Relaxed structures from a DFT study of Al on Ti's site in BaTiO3 (P4mm)

They can include metastable forms and reference structures, such as a clean host or a free molecule. Learned potentials proposed many of the starting structures, and made any amorphous part.

A periodic cell (AlBa12O36Ti11, net moment 1 μB), relaxed in DD-RSH-CAM:
60
Lattice="-3.972 -7.944 -4.1134 3.972 -7.944 4.1134 -7.944 3.972 4.1134" pbc="T T T"
Ti -5.893 -5.969 -2.172
O -1.972 -11.919 -2.014
O -3.925 -9.922 -2.009
O -5.96 -7.948 -2.01
O -1.978 -7.905 -2.023
O -4.021 -5.953 -1.96
O -7.983 -5.947 -1.998
O -1.983 -4.011 -2.028
Al -2.005 -5.961 -1.894
Ba -3.987 -7.949 -0.053
O -1.988 -5.957 0.037
Ba -7.942 -3.968 -0.041
Ba -4.004 -3.945 -0.044
O -1.979 -13.9 0.148
O -5.949 -9.941 0.101
O -1.98 -9.93 0.138
O -9.925 -5.937 0.144
O -1.981 -1.986 0.131
O -5.975 -5.965 0.156
O -5.974 -1.975 0.158
Ti -5.976 -9.937 1.874
Ti -2.01 -9.944 1.924
Ti -6.007 -5.956 1.942
Ti -2.012 -5.956 1.889
Ti -9.984 -5.911 1.932
Ti -2.059 -1.983 1.928
Ti -6.057 -1.984 1.958
O -5.957 -11.873 2.141
O -1.995 -11.901 2.111
O -7.914 -9.926 2.096
O -3.961 -9.922 2.101
O 0.007 -9.938 2.102
O -5.942 -7.974 2.136
O -1.97 -7.922 2.079
O 1.992 -7.93 2.096
O -7.903 -5.957 2.115
O -3.916 -5.965 2.073
O 0.008 -5.958 2.065
O -5.937 -3.989 2.113
O -1.965 -3.997 2.073
O -3.914 -1.993 2.105
O -5.951 0.009 2.115
O -7.896 -1.988 2.156
Ba -0.005 -7.94 4.049
Ba 0.011 -3.995 4.044
Ba -7.964 -7.949 4.068
Ba -3.952 -7.934 4.068
Ba -7.933 -3.993 4.084
Ba -3.982 -3.996 4.062
Ba -7.941 0.026 4.077
Ba -3.995 0.014 4.062
O -5.934 -1.985 4.238
O -5.944 -5.978 4.251
O -1.985 -5.949 4.268
O -5.957 -9.928 4.391
Ti -5.957 -6.021 6.047
Ti -5.968 -1.995 6.026
Ti -1.954 -5.967 6.058
O -3.984 -5.961 6.224
Ba -4.001 -3.973 8.173
